Crystal record: Pb3HgS4 (Pmm2)

The starting structure is that of PbS (Pmmn), with 1/4 of the Pb replaced by Hg in one ordered arrangement.

Method
The geometry is from r2SCAN (VASP, 450 eV cutoff) under symmetry constraints. Single-point runs followed with the hybrid HSE06 (VASP). Values from PBEsol (VASP) and the machine-learned potential PET-OMat-S follow a separate relaxation.

Computing times, on virtual CPUs of a shared Intel Xeon server
Method | k-points | One run
r2SCAN (VASP) | 6×2×6 | not given
r2SCAN (GPAW) | 6×2×6 | 2.4 min on 8 CPUs
PBEsol (VASP) | 6×2×6 | not given
MS0 (VASP) | 6×2×6 | not given
HSE06 (VASP) | 4×1×4 | not given
HSEsol (VASP) | 4×1×4 | not given
PET-OMat-S | n/a | under 1 s on 1 CPU
One run is the wall time to compute the 8-atom cell from scratch, at fixed geometry with those k-points, plus any analysis of its bands, orbitals and charges, which differs between methods.

A machine-learned potential finds that this structure, once disturbed, distorts and gains at least 19 meV per atom. Spin-orbit coupling is left out of the properties listed below, though the crystal holds Hg and Pb. The formation energy's elemental references include the S8 molecule.

Structure
Orthorhombic, Pmm2 (No. 25), with a = 4.230 Å, b = 11.654 Å, c = 4.213 Å
S 1c (1/2, 0, 0.787), 2g (0, 0.2366, 0.277), 1d (1/2, 1/2, 0.785)
Hg 1a (0, 0, 0.134)
Pb 2h (1/2, 0.2441, 0.744), 1b (0, 1/2, 0.252)

Hg has 4 S at 2.57 to 2.82 Å; Pb has 6 S at 2.85 to 3.09 Å.

Stability
At 0 K, PET-OMat-S finds a vibration that is very soft or unstable.

Properties
Method | Band gap (eV) | Formation energy (eV/atom) | Volume per atom (Å³)
r2SCAN | 0.00 | −0.497 | 25.96
HSE06 | 0.29 | n/a | n/a
PBEsol | 0.00 | −0.399 | 24.78
PET-OMat-S | n/a | −0.388 | 26.52

It has no band gap in r2SCAN. mBJ in the program VASP has no result, as it failed a test of convergence.